Relaxed structures: DyIr2Si2

One point defect at a time was put into DyIr2Si2: Si vacancy; Ir-on-Si antisite; Ir vacancy. The perfect cell has 25 atoms. Its lattice was held, and the atoms relaxed.

A neutral Ir vacancy in DyIr2Si2 (I4/mmm), 25-atom cell, spin-polarized, relaxed in PBEsol:
{"group": "I-4", "cell": {"a": 9.036, "c": 9.895}, "sites": [["Dy", "2a", 0, 0, 0], ["Dy", "8g", 0.1005, 0.6999, 0.5006], ["Ir", "2c", 0, 0.5, 0.25], ["Ir", "8g", 0.1007, 0.1962, 0.7517], ["Ir", "8g", 0.1036, 0.2011, 0.2486], ["Si", "4e", 0, 0, 0.3778], ["Si", "8g", 0.0935, 0.6843, 0.8636], ["Si", "8g", 0.0975, 0.6987, 0.118]]}
